Relaxed structures: MnNiS4

Sheets with different numbers of (100) layers were taken from layered MnNiS4, stacked as in the bulk. Indices refer to the conventional cell of the ordered crystal (C2/m). On the hexagonal axes of the simpler crystal in which Mn and Ni aren't told apart, (100) is of the type {0001}. Each sheet stands free in vacuum, and its atoms and in-plane lattice relaxed.

MnNiS4 (C2/m), spin-polarized, relaxed in r2SCAN+rVV10 (our DFT code):
{"group": "C2/m", "cell": {"a": 12.031, "b": 3.35, "c": 5.796, "beta": 118.55}, "sites": [["Mn", "2d", 0, 0.5, 0.5], ["Ni", "2a", 0, 0, 0], ["S", "4i", 0.1156, 0.5, 0.9548], ["S", "4i", 0.1188, 0, 0.4442]]}

MnNiS4 (C2/m), spin-polarized, relaxed in rVV10 (our DFT code):
{"group": "C2/m", "cell": {"a": 11.817, "b": 3.404, "c": 5.899, "beta": 119.93}, "sites": [["Mn", "2d", 0, 0.5, 0.5], ["Ni", "2a", 0, 0, 0], ["S", "4i", 0.1194, 0.5, 0.9544], ["S", "4i", 0.1221, 0, 0.4507]]}

MnNiS4 (C2/m), spin-polarized, relaxed in LDA (CP2K):
{"group": "C2/m", "cell": {"a": 11.068, "b": 3.291, "c": 5.737, "beta": 120.86}, "sites": [["Mn", "2d", 0, 0.5, 0.5], ["Ni", "2a", 0, 0, 0], ["S", "4i", 0.1254, 0.5, 0.2905], ["S", "4i", 0.128, 0, 0.7985]]}

A sheet of MnNiS4 (C2/m), 1 layer, spin-polarized, relaxed in r2SCAN+rVV10 (our DFT code):
6
Lattice="5.7311 0 0 0 3.3213 0 0 0 15.5003" pbc="T T F"
S 3.857 0 6.461
S 0.905 1.661 6.514
Ni 0 0 7.75
Mn 2.866 1.661 7.75
S 1.874 0 9.039
S 4.826 1.661 8.986

A sheet of MnNiS4 (C2/m), 1 layer, spin-polarized, relaxed in rVV10 (our DFT code):
6
Lattice="5.7817 0 0 0 3.3523 0 0 0 15.5003" pbc="T T F"
S 3.879 0 6.441
S 0.934 1.676 6.49
Ni 0 0 7.75
Mn 2.891 1.676 7.75
S 4.847 1.676 9.011
S 1.903 0 9.059

A sheet of MnNiS4 (C2/m), 1 layer, spin-polarized, relaxed in LDA (CP2K):
6
Lattice="5.5771 0 0 0 3.2304 0 0 0 15.5003" pbc="T T F"
S 3.751 0 6.461
S 0.901 1.615 6.507
Ni 0 0 7.75
Mn 2.789 1.615 7.75
S 1.826 0 9.039
S 4.677 1.615 8.993

A sheet of MnNiS4 (C2/m), 2 layers, spin-polarized, relaxed in r2SCAN+rVV10 (our DFT code):
12
Lattice="5.7429 0 0 0 3.3256 0 0 0 20.6187" pbc="T T F"
S 3.843 0 6.239
S 0.883 1.663 6.3
Ni 5.717 0 7.534
Mn 2.85 1.663 7.529
S 1.854 0 8.807
S 4.81 1.663 8.77
S 3.799 0 11.849
S 1.011 1.663 11.812
Mn 0.015 0 13.09
Ni 2.891 1.663 13.085
S 1.982 0 14.319
S 4.766 1.663 14.38

A sheet of MnNiS4 (C2/m), 2 layers, spin-polarized, relaxed in rVV10 (our DFT code):
12
Lattice="5.8487 0 0 0 3.3778 0 0 0 20.6187" pbc="T T F"
S 3.925 0 6.425
S 0.943 1.689 6.488
Ni 5.836 0 7.736
Mn 2.92 1.689 7.719
S 1.92 0 8.984
S 4.882 1.689 8.968
S 0.998 1.689 11.635
S 3.886 0 11.651
Mn 5.847 0 12.9
Ni 2.931 1.689 12.883
S 1.975 0 14.131
S 4.842 1.689 14.194

A sheet of MnNiS4 (C2/m), 2 layers, spin-polarized, relaxed in LDA (CP2K):
12
Lattice="5.6884 0 0 0 3.2754 0 0 0 20.6187" pbc="T T F"
S 3.849 0 6.679
S 0.923 1.638 6.755
Mn 2.85 1.638 7.911
Ni 5.686 0 7.976
S 1.88 0 9.16
S 4.747 1.638 9.165
S 3.78 0 11.454
S 0.958 1.638 11.458
Ni 2.841 1.638 12.642
Mn 5.677 0 12.707
S 1.916 0 13.863
S 4.678 1.638 13.94
